Relaxed structures: VMnFeCo

One point defect at a time was put into VMnFeCo: Co-on-V antisite; Fe vacancy; Co vacancy. The perfect cell has 32 atoms. Its lattice was held, and the atoms relaxed.

VMnFeCo (F-43m), spin-polarized, relaxed in PBEsol (doubtful):
{"group": "F-43m", "cell": {"a": 5.651}, "sites": [["Co", "4b", 0, 0, 0.5], ["Fe", "4c", 0.25, 0.25, 0.25], ["Mn", "4d", 0.25, 0.25, 0.75], ["V", "4a", 0, 0, 0]]}

A neutral Co-on-V antisite in VMnFeCo (F-43m), 32-atom cell, spin-polarized, relaxed in r2SCAN (doubtful):
{"group": "F-43m", "cell": {"a": 11.645}, "sites": [["Co", "4a", 0, 0, 0], ["Co", "4c", 0.25, 0.25, 0.25], ["Co", "4d", 0.25, 0.25, 0.75], ["Co", "24f", 0, 0, 0.2495], ["Fe", "16e", 0.1229, 0.1229, 0.8771], ["Fe", "16e", 0.1253, 0.1253, 0.3747], ["Mn", "16e", 0.1232, 0.1232, 0.1232], ["Mn", "16e", 0.1253, 0.1253, 0.6253], ["V", "4b", 0, 0, 0.5], ["V", "24g", 0.0004, 0.25, 0.25]]}

A neutral Co-on-V antisite in VMnFeCo (F-43m), 32-atom cell, spin-polarized, relaxed in PBEsol (doubtful):
{"group": "F-43m", "cell": {"a": 11.303}, "sites": [["Co", "4a", 0, 0, 0], ["Co", "4c", 0.25, 0.25, 0.25], ["Co", "4d", 0.25, 0.25, 0.75], ["Co", "24f", 0, 0, 0.249], ["Fe", "16e", 0.1246, 0.1246, 0.8754], ["Fe", "16e", 0.1251, 0.1251, 0.3749], ["Mn", "16e", 0.1244, 0.1244, 0.1244], ["Mn", "16e", 0.125, 0.125, 0.625], ["V", "4b", 0, 0, 0.5], ["V", "24g", 0.0006, 0.25, 0.25]]}

A neutral Fe vacancy in VMnFeCo (F-43m), 32-atom cell, spin-polarized, relaxed in r2SCAN (doubtful):
{"group": "F-43m", "cell": {"a": 11.645}, "sites": [["Co", "16e", 0.1248, 0.1248, 0.3752], ["Co", "16e", 0.1276, 0.1276, 0.8724], ["Fe", "4b", 0, 0, 0.5], ["Fe", "24g", 0.0002, 0.25, 0.75], ["Mn", "4c", 0.25, 0.25, 0.25], ["Mn", "4d", 0.25, 0.25, 0.75], ["Mn", "24f", 0, 0, 0.2499], ["V", "16e", 0.1223, 0.1223, 0.1223], ["V", "16e", 0.1249, 0.1249, 0.6249]]}

A neutral Fe vacancy in VMnFeCo (F-43m), 32-atom cell, spin-polarized, relaxed in PBEsol (doubtful):
{"group": "F-43m", "cell": {"a": 11.303}, "sites": [["Co", "16e", 0.125, 0.125, 0.375], ["Co", "16e", 0.1257, 0.1257, 0.8743], ["Fe", "4b", 0, 0, 0.5], ["Fe", "24g", 0.0012, 0.25, 0.25], ["Mn", "4c", 0.25, 0.25, 0.25], ["Mn", "4d", 0.25, 0.25, 0.75], ["Mn", "24f", 0, 0, 0.25], ["V", "16e", 0.1204, 0.1204, 0.1204], ["V", "16e", 0.1254, 0.1254, 0.6254]]}

A neutral Co vacancy in VMnFeCo (F-43m), 32-atom cell, spin-polarized, relaxed in r2SCAN (doubtful):
{"group": "F-43m", "cell": {"a": 11.645}, "sites": [["Co", "4c", 0.25, 0.25, 0.25], ["Co", "24f", 0, 0, 0.2505], ["Fe", "16e", 0.1241, 0.1241, 0.3759], ["Fe", "16e", 0.1259, 0.1259, 0.8741], ["Mn", "16e", 0.1247, 0.1247, 0.1247], ["Mn", "16e", 0.1295, 0.1295, 0.6295], ["V", "4a", 0, 0, 0], ["V", "4b", 0, 0, 0.5], ["V", "24g", 0.0023, 0.25, 0.25]]}

A neutral Co vacancy in VMnFeCo (F-43m), 32-atom cell, spin-polarized, relaxed in PBEsol (doubtful):
{"group": "F-43m", "cell": {"a": 11.303}, "sites": [["Co", "4c", 0.25, 0.25, 0.25], ["Co", "24f", 0, 0, 0.2507], ["Fe", "16e", 0.1243, 0.1243, 0.3757], ["Fe", "16e", 0.1263, 0.1263, 0.8737], ["Mn", "16e", 0.1248, 0.1248, 0.1248], ["Mn", "16e", 0.1296, 0.1296, 0.6296], ["V", "4a", 0, 0, 0], ["V", "4b", 0, 0, 0.5], ["V", "24g", 0.0002, 0.25, 0.25]]}
